Relaxed structures: AgNiAsCl

In AgNiAsCl, every Ni atom was replaced by Fe or Co. Each began in the structure of AgNiAsCl, and the atoms and the lattice relaxed within its symmetry.

AgFeAsCl (R3m), held on the lattice of AgNiAsCl, spin-polarized, relaxed in PBEsol (VASP):
{"group": "R3m", "cell": {"a": 3.264, "c": 22.548}, "sites": [["Ag", "3a", 0, 0, 0.1595], ["As", "3a", 0, 0, 0.2688], ["Cl", "3a", 0, 0, 0.733], ["Fe", "3a", 0, 0, 0.9945]]}
